Tetragonal La5As4P from first principles

This crystal was built from La5As4Bi (I4/mmm) by replacing Bi by P.

How was it computed?
Structure relaxed by r2SCAN in the program VASP. Relaxed separately: PBEsol (VASP), the machine-learned potential PET-OMat-S and SCAN+rVV10 (VASP).

Computing times, on virtual CPUs of a shared Intel Xeon server
Method | k-points | One run
r2SCAN (VASP) | 7×7×7 | 9 min on 4 CPUs
PBEsol (VASP) | 7×7×7 | 4 min on 2 CPUs
SCAN+rVV10 (VASP) | 7×7×7 | 5.4 min on 16 CPUs
HSE06 (VASP) | 8×8×8 | 1.7 h on 16 CPUs
PET-OMat-S | n/a | under 1 s on 1 CPU
One run is the wall time to compute the 10-atom cell from scratch, at fixed geometry with those k-points, plus any analysis of its bands, orbitals and charges, which differs between methods. HSE06 (VASP) takes its exact exchange from every second k-point along each axis.

The formation energy's elemental references include orthorhombic P. SCAN+rVV10 is the meta-GGA SCAN with nonlocal correlation for dispersion forces. SCAN+rVV10 typically makes a semiconductor's gap 0.8 eV too narrow. The density of states is a broadened average over interpolated bands, and can be 20% or more from the value at the Fermi level itself.

Where are the atoms?
Tetragonal, I4/mmm (No. 139), with a = 4.365 Å, c = 30.849 Å
As 4e (0, 0, 0.0995), 4e (0, 0, 0.3004)
La 2a (0, 0, 0), 4e (0, 0, 0.1998), 4e (0, 0, 0.4015)
P 2b (0, 0, 1/2)

What is known of its stability?
At 0 K, PET-OMat-S finds no imaginary vibration in a supercell of 40 atoms.

What does the calculation predict?
Property | r2SCAN | PBEsol | PET-OMat-S | SCAN+rVV10
Band gap (eV) | 0.06 | 0.00 | n/a | 0.00
Formation energy (eV/atom) | −1.851 | −1.541 | −1.563 | −1.774
Volume per atom (Å³) | 29.39 | 28.15 | 29.31 | 29.08
Bulk modulus (GPa) | n/a | n/a | 64 | n/a
Density of states at E_F (states/eV per atom) | n/a | 0.11 | n/a | 0.04